Relaxed structures: WMo3Se8

One point defect at a time was put into WMo3Se8: Se vacancy (site 2 of 4); Se vacancy (site 3 of 4); W-on-Mo antisite (site 2 of 2). The perfect cell has 24 atoms. Its lattice was held, and the atoms relaxed.

WMo3Se8 (Imm2), relaxed in r2SCAN+rVV10:
{"group": "Imm2", "cell": {"a": 3.304, "b": 26.211, "c": 5.724}, "sites": [["Mo", "2a", 0, 0, 0.6678], ["Mo", "4d", 0, 0.25, 0.3333], ["Se", "4d", 0, 0.0633, 0.3332], ["Se", "4d", 0, 0.1868, 0.6666], ["Se", "4d", 0, 0.3132, 0.6666], ["Se", "4d", 0, 0.4366, 0.3336], ["W", "2b", 0, 0.5, 0.6655]]}

A neutral Se vacancy (site 2 of 4) in WMo3Se8 (Imm2), 24-atom cell, relaxed in r2SCAN+rVV10:
23
Lattice="-6.6087 0 0 -3.3043 0 5.7238 1.6522 13.1056 2.8619" pbc="T T T"
Se -6.609 1.643 1.908
Se -3.304 1.646 1.906
Mo -3.346 6.561 1.883
Mo 0.042 6.561 1.883
Se -6.637 4.922 3.799
Se -3.276 4.922 3.799
Se -6.601 8.217 3.819
Se -3.312 8.216 3.819
W -3.304 13.09 3.81
W 0 13.091 3.81
Se -8.26 1.649 4.772
Se -4.958 1.65 4.772
Mo -4.956 6.566 4.769
Mo -1.652 6.561 4.818
Se -4.957 11.432 4.769
Se -1.652 11.433 4.773
Se -8.261 4.899 6.677
Se -4.956 4.922 6.71
Se -4.956 8.216 6.669
Mo -4.957 13.09 6.685
Mo -1.652 13.095 6.685
Se -6.612 11.429 7.632
Se -3.301 11.43 7.632

A neutral Se vacancy (site 2 of 4) in WMo3Se8 (Imm2), 24-atom cell, relaxed in rVV10:
23
Lattice="-6.711 0 0 -3.3555 0 5.8123 1.6777 13.1369 2.9062" pbc="T T T"
Se -6.711 1.673 1.938
Se -3.356 1.675 1.937
Mo -3.401 6.58 1.91
Mo 0.047 6.581 1.91
Se -6.738 4.913 3.858
Se -3.328 4.913 3.858
Se -6.704 8.265 3.877
Se -3.361 8.265 3.877
W -3.355 13.12 3.868
W -0.001 13.12 3.869
Se -8.388 1.678 4.846
Se -5.035 1.679 4.846
Mo -5.033 6.587 4.843
Se -5.034 11.432 4.844
Se -1.678 11.432 4.849
Mo -1.677 6.581 4.896
Se -8.388 4.885 6.78
Se -5.033 4.913 6.812
Se -5.033 8.265 6.773
Mo -5.034 13.12 6.789
Mo -1.678 13.125 6.789
Se -6.715 11.428 7.749
Se -3.352 11.429 7.749

A neutral Se vacancy (site 3 of 4) in WMo3Se8 (Imm2), 24-atom cell, relaxed in r2SCAN+rVV10:
23
Lattice="-6.6087 0 0 -3.3043 0 5.7238 1.6522 13.1056 2.8619" pbc="T T T"
W -4.956 0.011 0.947
W -1.652 0.015 0.947
Se -6.606 1.673 1.905
Se -3.307 1.673 1.905
Mo -3.346 6.544 1.884
Mo 0.042 6.544 1.884
Mo -6.609 0.016 3.822
Mo -3.304 0.016 3.822
Se -6.601 4.889 3.821
Se -3.312 4.889 3.821
Se -6.637 8.183 3.8
Se -3.276 8.183 3.8
Se -8.261 1.677 4.774
Se -4.957 1.677 4.771
Mo -4.956 6.539 4.77
Mo -1.652 6.545 4.819
Se -4.958 11.46 4.769
Se -1.651 11.46 4.769
Se -4.957 4.889 6.669
Se -8.261 8.206 6.678
Se -4.956 8.183 6.711
Se -6.609 11.457 7.631
Se -3.304 11.459 7.632

A neutral Se vacancy (site 3 of 4) in WMo3Se8 (Imm2), 24-atom cell, relaxed in rVV10:
23
Lattice="-6.711 0 0 -3.3555 0 5.8123 1.6777 13.1369 2.9062" pbc="T T T"
W -5.033 0.012 0.961
W -1.678 0.017 0.961
Se -6.708 1.705 1.934
Se -3.359 1.706 1.934
Mo -3.401 6.556 1.912
Mo 0.046 6.555 1.912
Mo -6.711 0.017 3.881
Mo -3.355 0.017 3.88
Se -6.705 4.871 3.88
Se -3.362 4.871 3.88
Se -6.738 8.223 3.86
Se -3.328 8.224 3.86
Se -8.389 1.709 4.847
Se -5.033 1.709 4.843
Mo -5.033 6.549 4.845
Se -5.035 11.462 4.843
Se -1.677 11.462 4.843
Mo -1.678 6.556 4.898
Se -5.033 4.871 6.775
Se -5.033 8.223 6.814
Se -8.389 8.251 6.782
Se -6.711 11.459 7.748
Se -3.355 11.461 7.749

A neutral W-on-Mo antisite (site 2 of 2) in WMo3Se8 (Imm2), 24-atom cell, relaxed in r2SCAN+rVV10:
24
Lattice="-6.6087 0 0 -3.3043 0 5.7238 1.6522 13.1056 2.8619" pbc="T T T"
W -4.957 0 0.947
W -1.652 0 0.947
Se -6.609 1.659 1.907
Se -3.304 1.659 1.907
W -3.304 6.553 1.908
Mo 0 6.553 1.914
Mo -6.609 0 3.822
Mo -3.304 0 3.822
Se -6.609 4.892 3.816
Se -3.304 4.895 3.815
Se -6.609 8.214 3.816
Se -3.304 8.211 3.814
Se -8.261 1.662 4.771
Se -4.957 1.662 4.771
Mo -4.962 6.553 4.767
Mo -1.647 6.553 4.767
Se -4.957 11.447 4.769
Se -1.652 11.447 4.769
Se -8.26 4.895 6.678
Se -4.958 4.895 6.678
Se -8.26 8.211 6.678
Se -4.958 8.211 6.678
Se -6.609 11.443 7.633
Se -3.304 11.443 7.633

A neutral W-on-Mo antisite (site 2 of 2) in WMo3Se8 (Imm2), 24-atom cell, relaxed in rVV10:
24
Lattice="-6.711 0 0 -3.3555 0 5.8123 1.6777 13.1369 2.9062" pbc="T T T"
W -5.033 0 0.962
W -1.678 0 0.962
Se -6.711 1.689 1.938
Se -3.355 1.689 1.938
W -3.355 6.568 1.937
Mo 0 6.568 1.943
Mo -6.711 0 3.882
Mo -3.355 0 3.882
Se -6.711 4.878 3.875
Se -3.355 4.88 3.874
Se -6.711 8.259 3.874
Se -3.355 8.256 3.874
Se -8.389 1.692 4.844
Se -5.033 1.692 4.844
Mo -5.039 6.568 4.84
Mo -1.672 6.568 4.84
Se -5.033 11.448 4.844
Se -1.678 11.448 4.844
Se -8.388 4.88 6.781
Se -5.034 4.88 6.781
Se -8.388 8.256 6.781
Se -5.034 8.256 6.781
Se -6.711 11.444 7.75
Se -3.355 11.445 7.751
